Relaxed structures: K2UO4

In K2UO4, every K atom was replaced by Li, Rb, Ag or Cs. Each began in the structure of K2UO4, and the atoms and the lattice relaxed within its symmetry.

K2UO4 (Cmmm), relaxed in MS-PBEl (VASP):
{"group": "Cmmm", "cell": {"a": 8.138, "b": 10.817, "c": 3.537}, "sites": [["K", "4f", 0.25, 0.25, 0.5], ["O", "4h", 0.16, 0, 0.5], ["O", "4i", 0, 0.1791, 0], ["U", "2a", 0, 0, 0]]}

Li2UO4 (Cmmm), unstable to distortion according to a learned potential, relaxed in PBEsol (VASP) (doubtful: two programs disagree under PBEsol):
{"group": "Cmmm", "cell": {"a": 6.021, "b": 8.504, "c": 3.455}, "sites": [["Li", "4f", 0.25, 0.25, 0.5], ["O", "4h", 0.2131, 0, 0.5], ["O", "4i", 0, 0.2274, 0], ["U", "2a", 0, 0, 0]]}

Li2UO4 (Cmmm), unstable to distortion according to a learned potential, relaxed in MS-PBEl (VASP):
{"group": "Cmmm", "cell": {"a": 6.188, "b": 8.502, "c": 3.475}, "sites": [["Li", "4f", 0.25, 0.25, 0.5], ["O", "4h", 0.2091, 0, 0.5], ["O", "4i", 0, 0.227, 0], ["U", "2a", 0, 0, 0]]}

Rb2UO4 (Cmmm), relaxed in PBEsol (VASP):
{"group": "Cmmm", "cell": {"a": 8.407, "b": 11.002, "c": 3.528}, "sites": [["O", "4h", 0.1537, 0, 0.5], ["O", "4i", 0, 0.1757, 0], ["Rb", "4f", 0.25, 0.25, 0.5], ["U", "2a", 0, 0, 0]]}

Rb2UO4 (Cmmm), relaxed in MS-PBEl (VASP):
{"group": "Cmmm", "cell": {"a": 8.717, "b": 11.171, "c": 3.558}, "sites": [["O", "4h", 0.1497, 0, 0.5], ["O", "4i", 0, 0.1731, 0], ["Rb", "4f", 0.25, 0.25, 0.5], ["U", "2a", 0, 0, 0]]}

Ag2UO4 (Cmmm), unstable to distortion according to a learned potential, relaxed in MS-PBEl (VASP):
{"group": "Cmmm", "cell": {"a": 6.03, "b": 11.614, "c": 3.434}, "sites": [["Ag", "4f", 0.25, 0.25, 0.5], ["O", "4h", 0.2086, 0, 0.5], ["O", "4i", 0, 0.1754, 0], ["U", "2a", 0, 0, 0]]}

Cs2UO4 (Cmmm), relaxed in MS-PBEl (VASP):
{"group": "Cmmm", "cell": {"a": 9.367, "b": 11.554, "c": 3.599}, "sites": [["Cs", "4f", 0.25, 0.25, 0.5], ["O", "4h", 0.1391, 0, 0.5], ["O", "4i", 0, 0.1668, 0], ["U", "2a", 0, 0, 0]]}
